Relaxed structures from a DFT study of interstitial B in BeO (P63mc)

They can include metastable forms and reference structures, such as a clean host or a free molecule. Learned potentials proposed many of the starting structures, and made any amorphous part.

A periodic cell (BBe112O112, charge +1), relaxed in r2SCAN:
225
Lattice="-1.3454 11.6517 -4.3705 -9.4179 6.991 4.3705 9.4179 -2.3303 8.741" pbc="T T T"
O -1.337 8.546 -2.719
O -2.691 10.864 -2.712
O -0.003 10.877 -2.707
O -4.032 13.191 -2.714
Be -1.343 10.098 -2.181
Be -2.685 12.417 -2.176
O 0.032 3.089 -0.534
O -1.195 5.436 -0.533
O -2.684 7.744 -0.545
O 0.013 7.772 -0.532
O -4.036 10.097 -0.528
O -1.345 10.099 -0.531
O 1.344 10.098 -0.534
O -5.378 12.434 -0.536
O -2.689 12.428 -0.531
O -6.726 14.765 -0.543
Be 0.013 1.535 0.007
Be -1.286 3.849 0.001
Be 0.098 6.22 0.007
Be -2.385 6.294 0.047
Be -4.064 8.556 0.018
Be -1.321 8.57 -0.002
Be 1.356 8.551 0
Be -5.386 10.887 0.002
Be -2.692 10.878 0.005
Be 0.003 10.879 0.001
Be 2.688 10.866 -0.009
Be -6.721 13.211 -0.003
Be -4.034 13.205 0.001
Be -1.345 13.205 0.005
Be -8.075 15.53 0.013
Be -9.428 17.864 0.021
O -4.03 3.881 1.62
O -1.338 3.879 1.645
O -2.687 6.209 1.621
O -1.349 8.541 1.645
O 2.69 10.867 1.647
O -9.391 13.211 1.638
O -6.713 13.211 1.645
O -4.032 13.207 1.648
O -5.381 15.538 1.643
O -0.001 1.548 1.657
O 1.349 3.883 1.655
O 0.013 6.215 1.656
O 2.698 6.212 1.655
O -4.049 8.541 1.66
O 1.345 8.543 1.651
O 4.032 8.538 1.651
O -6.756 8.573 1.667
O -8.077 10.888 1.652
O -5.382 10.878 1.652
O -2.692 10.873 1.652
O 0 10.874 1.651
O -1.344 13.207 1.654
O -8.067 15.534 1.656
O -5.489 6.275 1.784
Be 1.345 0.776 2.195
Be -2.668 3.094 2.198
Be 0.011 3.099 2.189
Be 2.692 3.108 2.188
Be -1.324 5.423 2.197
Be 1.357 5.435 2.192
Be 4.039 5.437 2.184
Be -4.074 5.458 2.186
Be -2.698 7.782 2.191
Be 0.005 7.768 2.187
Be 2.69 7.764 2.186
Be -6.734 10.12 2.196
Be -4.037 10.106 2.189
Be -1.347 10.101 2.185
Be 1.343 10.093 2.179
Be 4.036 10.083 2.179
Be -8.049 12.437 2.182
Be -5.373 12.432 2.185
Be -2.69 12.429 2.185
Be -0.003 12.427 2.186
Be -9.404 14.762 2.183
Be -6.72 14.761 2.186
Be -4.04 14.759 2.182
Be -8.072 17.089 2.186
Be -5.412 7.821 2.252
O 1.346 0.779 3.844
O 4.025 0.766 3.818
O -2.69 3.109 3.83
O 0 3.106 3.837
O 2.693 3.108 3.845
O -4.042 5.44 3.82
O -1.347 5.436 3.828
O 1.344 5.435 3.838
O 4.036 5.432 3.843
O -8.066 7.762 3.848
O -2.695 7.765 3.829
O -0.002 7.766 3.832
O 2.686 7.762 3.838
O 5.377 7.756 3.842
O -6.718 10.102 3.844
O -4.033 10.099 3.839
O -1.345 10.096 3.832
O 1.344 10.096 3.83
O 4.036 10.082 3.838
O -8.022 12.429 3.835
O -5.367 12.426 3.836
O -2.691 12.424 3.834
O 0.001 12.427 3.836
O -6.723 14.759 3.837
O -4.051 14.756 3.832
O 5.389 3.104 3.852
O -6.749 5.428 3.872
O -5.384 7.79 3.875
Be 5.385 1.5 4.301
Be 4.023 3.89 4.346
Be 2.689 1.552 4.369
Be -4.037 3.886 4.368
Be -1.345 3.883 4.371
Be 1.34 3.886 4.372
Be -5.392 6.218 4.375
Be -2.694 6.212 4.365
Be -0.001 6.215 4.369
Be 2.684 6.213 4.372
Be 5.381 6.21 4.37
Be -1.345 8.543 4.363
Be 1.34 8.54 4.367
Be 4.031 8.528 4.373
Be 6.733 8.516 4.377
Be -6.732 8.554 4.39
Be -4.033 8.553 4.383
Be 2.679 10.841 4.364
Be 5.424 10.785 4.377
Be -8.05 10.875 4.375
Be -5.374 10.877 4.373
Be -2.69 10.875 4.367
Be -0.003 10.875 4.364
Be -6.698 13.207 4.373
Be -4.034 13.204 4.367
Be -1.356 13.202 4.367
Be 1.32 13.223 4.384
Be -5.386 15.534 4.369
Be -2.724 15.532 4.369
O 5.395 1.489 5.935
O 6.791 3.905 5.935
O 6.732 -0.802 6.011
O 2.696 1.558 6.03
O -1.351 3.885 6.014
O 1.342 3.889 6.021
O 4.069 3.864 6.049
O -5.383 6.212 6.018
O -2.694 6.21 6.009
O -0.006 6.217 6.018
O 2.683 6.212 6.022
O 5.381 6.202 6.032
O -6.733 8.549 6.032
O -4.033 8.546 6.029
O -1.344 8.542 6.008
O 1.342 8.548 6.015
O 4.034 8.538 6.025
O -5.377 10.873 6.029
O -2.69 10.873 6.021
O 0.003 10.877 6.011
O 2.694 10.879 6.012
O -4.039 13.202 6.019
O -1.346 13.205 6.016
O 1.341 13.217 6.027
O -2.705 15.525 6.021
Be 5.473 3.054 6.173
Be 6.755 0.728 6.53
Be 4.036 0.762 6.523
Be 8.13 3.107 6.531
Be -1.35 5.436 6.549
Be 6.741 5.443 6.526
Be -5.389 7.763 6.543
Be -2.683 7.761 6.539
Be -4.033 10.098 6.548
Be -1.337 10.093 6.535
Be 1.344 10.1 6.549
Be -2.692 12.434 6.54
Be -0.014 3.108 6.552
Be 2.664 3.108 6.569
Be -4.039 5.436 6.55
Be 1.332 5.443 6.557
Be 4.022 5.457 6.571
Be -0.003 7.77 6.55
Be 2.682 7.776 6.554
Be 5.381 7.766 6.562
Be 4.038 10.092 6.56
Be -0.007 12.426 6.552
Be 2.674 12.427 6.559
Be -4.045 14.751 6.557
Be -1.368 14.753 6.564
O 5.96 2.775 7.89
O 8.098 -1.6 8.209
O 6.803 0.646 8.207
O 4.059 0.783 8.194
O -0.053 3.104 8.202
O 2.54 3.129 8.227
O -4.04 5.435 8.202
O -1.355 5.434 8.201
O 1.312 5.458 8.215
O 3.943 5.554 8.228
O -2.678 7.754 8.184
O -0.005 7.777 8.205
O 2.665 7.814 8.205
O -1.328 10.095 8.181
O 1.349 10.114 8.196
O -2.687 12.44 8.187
O 0 12.428 8.202
O -1.345 14.747 8.213
B 4.978 3.335 8.346
Be -2.693 6.2 8.729
Be -0.026 6.227 8.743
Be -1.344 8.545 8.726
Be 1.331 8.574 8.739
Be -2.643 10.898 8.672
Be 0.013 10.881 8.727
Be -1.338 13.205 8.737
Be 5.464 1.244 8.788
Be 1.229 3.9 8.752
Be 2.62 6.305 8.754
Be 3.634 4.115 8.943
O 1.305 3.894 10.406
O -0.013 6.218 10.396
O -1.344 8.545 10.392
Be -1.343 5.417 10.926
Be 1.326 5.447 10.943
Be 0.009 7.765 10.926
Be 2.628 3.106 10.991

A periodic cell (BBe112O112, charge -1), relaxed in r2SCAN:
225
Lattice="-1.3454 11.6517 -4.3705 -9.4179 6.991 4.3705 9.4179 -2.3303 8.741" pbc="T T T"
O 0.071 10.918 -2.86
O -1.357 8.478 -2.844
O -2.756 10.901 -2.84
O -4.036 13.2 -2.713
Be -1.382 10.077 -2.417
Be -2.682 12.386 -2.188
B -1.086 10.25 -0.728
O -0.001 3.106 -0.532
O -1.346 5.422 -0.527
O -2.738 7.666 -0.544
O -0.036 7.784 -0.514
O -4.148 10.109 -0.543
O 1.524 10.117 -0.543
O -5.396 12.437 -0.527
O -2.696 12.391 -0.512
O -6.731 14.76 -0.533
Be 0.004 1.548 -0.004
Be -1.343 3.873 0.007
Be -2.723 6.153 0.003
Be 0.006 6.203 0.009
Be -4.025 8.552 0.01
Be 1.336 8.586 0.006
Be -5.45 10.878 0.003
Be 0.261 11.028 0.004
Be -6.738 13.214 0.004
Be -4.044 13.218 0.008
Be -1.314 13.179 0.007
Be -8.079 15.544 -0.007
Be -5.388 15.536 0.005
Be -1.447 8.302 0.176
Be -2.952 10.91 0.177
O -1.861 9.801 0.328
O -5.377 6.214 1.644
O -6.725 8.552 1.645
O 4.033 8.552 1.644
O -8.088 15.546 1.649
O 0.001 1.539 1.652
O -4.041 3.865 1.654
O -1.344 3.865 1.657
O 1.352 3.867 1.657
O -2.711 6.161 1.661
O 0.026 6.163 1.659
O 2.692 6.213 1.655
O -4.029 8.549 1.672
O 1.343 8.54 1.662
O -8.093 10.882 1.652
O -5.439 10.886 1.66
O 0.053 10.906 1.678
O 2.718 10.882 1.662
O -9.422 13.211 1.656
O -6.745 13.219 1.654
O -1.349 13.209 1.662
O -4.069 13.254 1.657
O -5.395 15.552 1.654
O -1.323 8.31 1.816
O -2.884 11.013 1.815
Be -1.397 10.069 1.943
Be 1.366 0.761 2.179
Be -2.689 3.094 2.188
Be 0.003 3.086 2.194
Be 2.703 3.108 2.19
Be -4.045 5.414 2.19
Be -1.341 5.418 2.191
Be 1.357 5.414 2.192
Be 4.038 5.447 2.191
Be 0.037 7.703 2.249
Be -5.379 7.77 2.183
Be 2.689 7.773 2.183
Be -6.753 10.106 2.19
Be 1.347 10.102 2.196
Be 4.046 10.103 2.188
Be -8.084 12.439 2.187
Be -5.399 12.443 2.189
Be 0.005 12.428 2.194
Be -2.729 12.495 2.246
Be -9.453 14.789 2.18
Be -6.746 14.774 2.191
Be -4.053 14.783 2.188
Be -8.078 17.116 2.178
Be -2.71 7.706 2.256
Be -4.101 10.113 2.255
O 4.079 0.802 3.841
O 1.451 0.925 3.829
O -2.692 3.108 3.839
O -0.001 3.104 3.843
O 5.395 3.12 3.835
O 2.728 3.156 3.84
O -6.709 5.431 3.796
O -4.036 5.428 3.839
O -1.342 5.433 3.844
O 1.353 5.431 3.844
O 4.044 5.455 3.839
O -8.07 7.791 3.796
O -5.389 7.766 3.832
O 2.694 7.767 3.836
O 5.369 7.769 3.802
O -6.737 10.105 3.839
O -1.359 10.09 3.814
O 1.353 10.09 3.846
O 4.044 10.097 3.838
O -8.075 12.429 3.839
O -5.387 12.435 3.84
O -0.002 12.437 3.842
O -6.734 14.759 3.84
O -4.041 14.773 3.837
O -2.719 7.746 3.882
O 0.029 7.744 3.884
O -4.072 10.087 3.881
O -2.697 12.468 3.879
Be -8.044 6.233 4.307
Be -1.345 8.553 4.345
Be 6.707 8.56 4.306
Be -2.684 10.87 4.34
Be -0.024 10.859 4.334
Be 4.123 -0.758 4.378
Be 2.75 1.622 4.38
Be 5.406 1.569 4.369
Be -1.34 3.878 4.374
Be 1.355 3.881 4.372
Be 4.058 3.911 4.373
Be -5.38 6.215 4.366
Be -2.692 6.203 4.389
Be 0.008 6.203 4.388
Be 2.695 6.218 4.372
Be 5.39 6.225 4.359
Be -6.727 8.548 4.368
Be -4.049 8.539 4.395
Be 1.352 8.543 4.384
Be 4.036 8.544 4.367
Be -8.076 10.872 4.377
Be -5.395 10.882 4.388
Be 2.688 10.867 4.372
Be 5.388 10.87 4.375
Be -6.732 13.214 4.373
Be -4.045 13.22 4.378
Be -1.342 13.214 4.375
Be -5.386 15.548 4.366
O 6.737 -0.769 6.018
O 2.714 1.575 6.034
O 5.392 1.556 6.022
O -1.346 3.889 6.026
O 1.351 3.885 6.023
O 4.048 3.896 6.026
O 6.725 3.872 6.011
O -5.36 6.228 6.008
O -2.679 6.212 6.031
O 0.006 6.209 6.032
O 2.695 6.217 6.023
O 5.385 6.219 6.015
O -1.343 8.547 6.018
O 1.346 8.547 6.03
O 4.021 8.547 6.013
O -6.705 8.561 6.01
O -4.03 8.55 6.036
O -5.38 10.889 6.03
O -2.689 10.876 6.01
O 0 10.872 6.006
O 2.688 10.873 6.024
O -4.045 13.213 6.016
O -1.34 13.21 6.016
O 1.352 13.201 6.005
O -2.691 15.542 6.008
Be 6.738 5.439 6.543
Be -0.003 7.772 6.548
Be 5.386 7.778 6.545
Be -1.344 10.102 6.538
Be -2.695 12.427 6.53
Be 0.007 12.422 6.532
Be -4.043 14.763 6.538
Be -1.343 14.763 6.536
Be 4.045 0.779 6.559
Be 6.731 0.78 6.558
Be 0.004 3.107 6.552
Be 2.701 3.116 6.559
Be 5.386 3.105 6.553
Be 8.071 3.112 6.555
Be -1.338 5.438 6.56
Be 1.353 5.438 6.556
Be 4.047 5.447 6.561
Be -4.033 5.451 6.558
Be -5.372 7.775 6.558
Be -2.682 7.773 6.552
Be 2.686 7.771 6.555
Be -4.029 10.107 6.552
Be 1.339 10.1 6.551
Be 4.034 10.095 6.556
Be 2.687 12.422 6.556
O 8.076 -1.535 8.175
O 4.035 0.765 8.209
O 6.728 0.771 8.211
O 0.004 3.116 8.204
O 2.692 3.111 8.206
O 5.364 3.072 8.204
O -3.978 5.448 8.206
O -1.328 5.442 8.206
O 1.351 5.44 8.203
O 4.033 5.437 8.211
O -2.673 7.778 8.206
O -0.006 7.774 8.202
O 2.652 7.77 8.205
O -1.34 10.105 8.199
O 1.338 10.102 8.208
O -2.702 12.426 8.168
O 0.014 12.422 8.172
O -1.345 14.764 8.167
Be 2.691 1.55 8.732
Be 5.374 1.533 8.744
Be -1.344 3.889 8.733
Be 1.349 3.888 8.733
Be 4.037 3.883 8.738
Be -2.661 6.224 8.739
Be 0.009 6.221 8.731
Be 2.692 6.217 8.738
Be -1.341 8.555 8.739
Be 1.325 8.55 8.741
Be -2.684 10.883 8.732
Be -0.002 10.884 8.74
Be -1.345 13.184 8.672
O 1.35 3.889 10.377
O 0.004 6.224 10.376
O -1.346 8.548 10.393
Be 2.699 3.102 10.905
Be -1.338 5.449 10.909
Be 1.348 5.448 10.906
Be -0.007 7.772 10.927

A periodic cell (BBe112O112, charge -3), relaxed in r2SCAN:
225
Lattice="-1.3454 11.6517 -4.3705 -9.4179 6.991 4.3705 9.4179 -2.3303 8.741" pbc="T T T"
O 0.041 10.799 -2.763
O -1.347 8.525 -2.719
O -2.778 10.752 -2.728
O -4.214 13.123 -2.574
Be -1.361 10.133 -2.206
Be -2.844 12.284 -2.062
O 0.189 3.256 -0.716
O -1.327 5.476 -0.525
O -2.691 7.776 -0.531
O 0.006 7.797 -0.533
O -4.069 10.063 -0.517
O -1.359 10.11 -0.538
O 1.347 10.11 -0.537
O -5.452 12.402 -0.477
O -6.719 14.754 -0.529
O -2.822 12.349 -0.416
Be 0.08 1.523 -0.063
Be -2.66 6.201 0.006
Be -0.004 6.224 0.005
Be -4.04 8.532 0.004
Be -1.344 8.565 -0.009
Be 1.346 8.572 0.001
Be -5.393 10.864 0.019
Be -2.711 10.86 0.048
Be -0.026 10.929 -0.029
Be -6.746 13.204 0.021
Be -4.068 13.193 0.043
Be -8.063 15.53 -0.001
Be -9.416 17.855 -0.022
Be -1.239 3.655 0.13
O -1.094 2.183 0.696
O 1.407 4.032 1.647
O -5.378 6.211 1.65
O -6.707 8.552 1.626
O -8.02 10.907 1.585
O -0.003 10.886 1.646
O -8.061 15.521 1.65
B -0.157 1.651 1.735
O -4.024 3.882 1.659
O -2.708 6.273 1.663
O 0.017 6.289 1.668
O 2.72 6.273 1.66
O -4.041 8.555 1.656
O -1.344 8.569 1.654
O 1.356 8.578 1.655
O 4.051 8.564 1.653
O -5.37 10.878 1.667
O -2.696 10.857 1.691
O 2.695 10.887 1.652
O -9.414 13.204 1.652
O -6.726 13.222 1.666
O -4.06 13.218 1.693
O -5.386 15.548 1.659
O -1.358 4.087 1.792
O -1.355 13.207 1.8
Be 1.326 0.786 2.007
Be -2.627 3.073 2.222
Be 2.647 3.104 2.167
Be -4.017 5.432 2.182
Be 4.033 5.441 2.189
Be -1.353 5.545 2.235
Be 1.369 5.516 2.196
Be -5.376 7.766 2.182
Be -2.697 7.799 2.187
Be 0.009 7.811 2.188
Be 2.707 7.806 2.195
Be -6.718 10.107 2.182
Be -4.035 10.104 2.204
Be -1.34 10.119 2.189
Be 1.345 10.129 2.183
Be 4.061 10.117 2.226
Be -8.065 12.44 2.193
Be -5.381 12.436 2.202
Be -2.666 12.452 2.172
Be -0.04 12.455 2.167
Be -9.419 14.761 2.189
Be -6.723 14.768 2.194
Be -4.041 14.763 2.196
Be -8.069 17.083 2.18
Be 0.049 3.32 2.312
Be -0.089 1.607 3.555
O -7.988 7.719 3.728
O 1.357 0.773 3.776
O 4.036 0.782 3.832
O 2.676 3.114 3.834
O 5.376 3.107 3.837
O -6.704 5.416 3.821
O -4.024 5.442 3.841
O 4.021 5.421 3.84
O 5.348 7.704 3.828
O -5.354 7.763 3.822
O -2.689 7.797 3.844
O 0.002 7.801 3.846
O 2.685 7.778 3.842
O -6.681 10.112 3.825
O -1.341 10.111 3.847
O 1.344 10.107 3.837
O 4.027 10.081 3.846
O -8.037 12.498 3.833
O -6.717 14.791 3.843
O -4.046 14.762 3.84
O -2.688 3.11 3.886
O -1.355 5.519 3.895
O 1.354 5.487 3.856
O -4.03 10.102 3.852
O -5.382 12.44 3.852
O -2.707 12.423 3.869
O 0.017 12.421 3.862
O 0.004 3.265 3.956
Be 2.634 1.552 4.344
Be -1.342 13.203 4.343
Be -2.683 15.52 4.347
Be 4.03 -0.763 4.373
Be 5.368 1.554 4.373
Be -4.025 3.884 4.375
Be -1.35 3.924 4.413
Be 1.349 3.911 4.418
Be 4.017 3.868 4.366
Be -5.376 6.213 4.363
Be -2.695 6.244 4.389
Be 0.004 6.243 4.39
Be 2.692 6.228 4.376
Be 5.366 6.188 4.373
Be -6.72 8.549 4.353
Be 6.717 8.485 4.351
Be -4.036 8.553 4.377
Be -1.343 8.564 4.375
Be 1.351 8.563 4.371
Be 4.045 8.559 4.376
Be -8.029 10.923 4.359
Be -5.373 10.882 4.383
Be -2.691 10.885 4.377
Be 0.009 10.886 4.372
Be 2.726 10.869 4.373
Be -6.716 13.242 4.38
Be -4.034 13.206 4.378
Be 1.355 13.191 4.374
Be -5.374 15.556 4.379
O 2.683 1.554 6.016
O 5.373 1.558 6.008
O 4.031 3.865 6.021
O 6.728 3.872 6.026
O -5.37 6.211 6.015
O -2.698 6.231 6.037
O 0.003 6.223 6.039
O 2.686 6.202 6.028
O 5.357 6.16 6.025
O -6.641 8.549 5.981
O -4.018 8.549 6.025
O -1.345 8.549 6.026
O 1.334 8.544 6.025
O 3.995 8.503 6.035
O -5.373 10.885 6.028
O -2.692 10.87 6.03
O -0.015 10.87 6.026
O 2.639 10.868 6.03
O -4.036 13.196 6.027
O -1.34 13.187 6.018
O 1.352 13.198 6.027
O -2.687 15.48 5.957
O -1.365 3.907 6.061
O 1.365 3.897 6.057
Be -0.003 3.071 6.535
Be -1.345 14.742 6.539
Be 4.03 0.784 6.555
Be 6.736 0.777 6.565
Be 2.687 3.091 6.559
Be 5.386 3.097 6.563
Be 8.082 3.09 6.601
Be -4.039 5.444 6.559
Be -1.35 5.443 6.566
Be 1.345 5.431 6.567
Be 4.026 5.407 6.557
Be 6.729 5.426 6.561
Be 2.677 7.749 6.554
Be 5.338 7.711 6.563
Be -5.375 7.771 6.552
Be -2.691 7.777 6.563
Be -0.003 7.771 6.56
Be -4.045 10.101 6.559
Be -1.353 10.101 6.56
Be 1.323 10.104 6.555
Be 3.947 10.059 6.606
Be -2.689 12.425 6.555
Be 0.003 12.425 6.554
Be 2.711 12.42 6.554
Be -4.032 14.753 6.557
O 8.037 -1.79 8.02
O 4.038 0.778 8.209
O 6.694 0.805 8.155
O 0.008 3.117 8.215
O 2.7 3.095 8.21
O 5.386 3.114 8.211
O -4.037 5.449 8.204
O -1.348 5.445 8.205
O 1.35 5.435 8.207
O 4.031 5.42 8.207
O -2.693 7.778 8.202
O -0.001 7.774 8.198
O 2.683 7.752 8.196
O -1.351 10.1 8.205
O 1.327 10.104 8.2
O -2.694 12.411 8.21
O 0.007 12.415 8.209
O -1.329 14.707 8.189
Be 5.414 1.539 8.738
Be 1.346 3.87 8.73
Be 4.045 3.87 8.743
Be -2.694 6.224 8.742
Be 0.001 6.215 8.734
Be 2.694 6.21 8.734
Be -1.35 8.549 8.744
Be 1.357 8.553 8.719
Be -1.34 13.189 8.746
Be -2.695 10.866 8.752
Be -0.006 10.87 8.75
Be 6.976 -0.757 8.864
O 1.354 3.863 10.367
O -2.691 6.22 10.362
O 0.013 6.211 10.352
O -1.341 8.552 10.363
Be 2.698 3.098 10.921
Be -1.352 5.385 10.869
Be 1.361 5.427 10.879
Be 0.045 7.804 10.87

A periodic cell (BBe112O112, charge -2, atomic moments summing to 0.7 μB), relaxed in r2SCAN:
225
Lattice="-1.3454 11.6517 -4.3705 -9.4179 6.991 4.3705 9.4179 -2.3303 8.741" pbc="T T T"
O 0.045 10.797 -2.758
O -1.35 8.538 -2.721
O -2.748 10.836 -2.73
O -4.216 13.164 -2.591
Be -1.354 10.126 -2.201
Be -2.915 12.346 -2.039
O 0.161 3.224 -0.739
O -1.33 5.443 -0.52
O -2.687 7.771 -0.535
O 0.002 7.783 -0.534
O -4.055 10.073 -0.528
O -1.356 10.11 -0.539
O 1.352 10.101 -0.536
O -5.441 12.408 -0.486
O -6.724 14.755 -0.532
O -2.811 12.365 -0.432
Be 0.041 1.525 -0.194
Be -2.664 6.199 0.001
Be -0.006 6.212 0.002
Be -4.037 8.534 -0.002
Be -1.343 8.558 -0.007
Be 1.346 8.56 0
Be -5.39 10.864 0.012
Be -2.705 10.859 0.047
Be -0.013 10.911 -0.016
Be -6.746 13.205 0.018
Be -8.066 15.53 -0.003
Be -1.253 3.681 0.105
Be -4.076 13.204 0.055
O -0.99 2.125 0.754
O 1.347 3.961 1.645
O -5.38 6.214 1.645
O -6.706 8.552 1.617
O -4.038 8.554 1.649
O -8.022 10.902 1.579
O 0 10.88 1.647
O -8.062 15.517 1.649
B -0.086 1.61 1.735
O -4.038 3.891 1.659
O 2.706 6.244 1.656
O -2.711 6.269 1.657
O 0.006 6.266 1.664
O -1.343 8.561 1.651
O 1.356 8.564 1.652
O 4.047 8.556 1.653
O -5.368 10.875 1.659
O -2.69 10.857 1.682
O 2.697 10.879 1.653
O -9.417 13.202 1.654
O -6.725 13.217 1.663
O -4.055 13.215 1.688
O -5.388 15.548 1.661
O -1.397 4.065 1.78
O -1.351 13.204 1.776
Be 1.417 0.733 2.041
Be -2.688 3.107 2.236
Be 2.657 3.1 2.17
Be -4.029 5.443 2.182
Be 4.034 5.437 2.187
Be -1.371 5.541 2.23
Be 1.356 5.487 2.187
Be -5.375 7.768 2.174
Be -2.697 7.797 2.185
Be 0.01 7.799 2.185
Be 2.703 7.79 2.19
Be -6.716 10.105 2.169
Be -4.032 10.102 2.197
Be -1.337 10.113 2.189
Be 1.347 10.119 2.182
Be 4.06 10.112 2.214
Be -8.064 12.435 2.184
Be -5.381 12.431 2.199
Be -2.662 12.448 2.176
Be -0.035 12.452 2.166
Be -9.419 14.759 2.187
Be -6.723 14.762 2.194
Be -4.043 14.762 2.197
Be -8.059 17.07 2.181
Be -0.041 3.347 2.338
Be -0.07 1.6 3.634
O -7.998 7.724 3.72
O 1.373 0.762 3.786
O 4.045 0.777 3.834
O 2.678 3.112 3.831
O 5.379 3.104 3.834
O -6.706 5.42 3.818
O -4.027 5.444 3.839
O 4.03 5.425 3.838
O 1.352 5.473 3.846
O 5.364 7.721 3.826
O -5.356 7.764 3.818
O -2.688 7.793 3.84
O 0.003 7.794 3.84
O 2.692 7.776 3.838
O -6.692 10.104 3.82
O -4.032 10.099 3.846
O -1.338 10.108 3.844
O 1.352 10.104 3.834
O 4.054 10.093 3.847
O -5.382 12.431 3.848
O -8.046 12.473 3.832
O -6.719 14.777 3.844
O -4.044 14.756 3.836
O -2.698 3.116 3.888
O -0.004 3.251 3.943
O -1.356 5.506 3.887
O -2.702 12.421 3.862
O 0.02 12.42 3.854
Be -8.062 6.202 4.341
Be -6.715 8.543 4.343
Be 6.726 8.503 4.331
Be -8.042 10.902 4.337
Be -1.339 13.199 4.345
Be -2.683 15.517 4.338
Be 4.038 -0.771 4.373
Be 2.656 1.548 4.354
Be 5.378 1.552 4.373
Be -4.039 3.889 4.383
Be -1.363 3.926 4.427
Be 1.356 3.909 4.415
Be 4.027 3.871 4.365
Be -5.376 6.214 4.362
Be -2.697 6.243 4.387
Be 0.004 6.24 4.384
Be 2.695 6.224 4.368
Be 5.376 6.196 4.366
Be -4.034 8.552 4.374
Be -1.341 8.561 4.372
Be 1.353 8.559 4.367
Be 4.05 8.56 4.368
Be -5.376 10.877 4.377
Be -2.69 10.881 4.372
Be 0.011 10.883 4.37
Be 2.725 10.869 4.369
Be -6.719 13.226 4.375
Be -4.034 13.201 4.374
Be 1.358 13.19 4.368
Be -5.374 15.545 4.377
O 2.692 1.553 6.014
O 5.384 1.553 6.016
O 1.366 3.894 6.046
O 4.037 3.873 6.019
O 6.732 3.875 6.025
O -5.369 6.211 6.016
O -2.693 6.228 6.033
O 0.006 6.221 6.03
O 2.691 6.206 6.018
O 5.373 6.187 6.019
O -6.638 8.544 5.982
O -4.014 8.548 6.023
O -1.341 8.546 6.021
O 1.341 8.544 6.019
O 4.008 8.52 6.027
O -5.386 10.88 6.026
O -2.693 10.866 6.025
O -0.013 10.868 6.023
O 2.64 10.871 6.024
O -4.037 13.194 6.025
O -1.341 13.188 6.017
O 1.348 13.198 6.021
O -2.686 15.48 5.953
O -1.362 3.901 6.059
Be 0.003 3.067 6.537
Be 2.685 7.753 6.547
Be -4.032 14.75 6.547
Be -1.342 14.742 6.532
Be 4.036 0.779 6.552
Be 6.742 0.771 6.56
Be 2.693 3.093 6.555
Be 5.389 3.099 6.558
Be 8.081 3.087 6.59
Be -4.035 5.444 6.559
Be -1.345 5.442 6.562
Be 1.35 5.431 6.559
Be 4.035 5.42 6.55
Be 6.73 5.429 6.557
Be 5.355 7.736 6.555
Be -5.358 7.769 6.553
Be -2.685 7.775 6.559
Be 0.003 7.771 6.552
Be -4.044 10.099 6.555
Be -1.351 10.098 6.556
Be 1.323 10.102 6.552
Be 3.94 10.073 6.6
Be -2.689 12.421 6.55
Be 0.001 12.423 6.551
Be 2.695 12.424 6.552
O 8.057 -1.751 8.001
O 4.049 0.774 8.205
O 6.726 0.782 8.181
O 0.01 3.112 8.209
O 2.704 3.094 8.204
O 5.391 3.105 8.208
O -4.034 5.441 8.203
O -1.346 5.442 8.199
O 1.355 5.434 8.198
O 4.039 5.422 8.198
O -2.689 7.775 8.198
O 0.001 7.773 8.191
O 2.69 7.755 8.189
O -1.35 10.1 8.201
O 1.329 10.106 8.197
O -2.69 12.414 8.206
O 0.004 12.418 8.208
O -1.328 14.719 8.188
Be 5.412 1.539 8.738
Be 1.35 3.868 8.72
Be 4.046 3.871 8.737
Be -2.693 6.222 8.732
Be 0.007 6.212 8.717
Be 2.7 6.21 8.723
Be -1.348 8.55 8.733
Be 1.359 8.553 8.708
Be -2.692 10.867 8.747
Be -0.007 10.87 8.747
Be -1.341 13.193 8.741
Be 6.939 -0.757 8.839
O 0.018 6.207 10.338
O 1.354 3.862 10.359
O -2.691 6.218 10.357
O -1.344 8.548 10.358
Be -1.353 5.385 10.834
Be 0.042 7.803 10.836
Be 2.697 3.098 10.914
Be 1.371 5.422 10.86
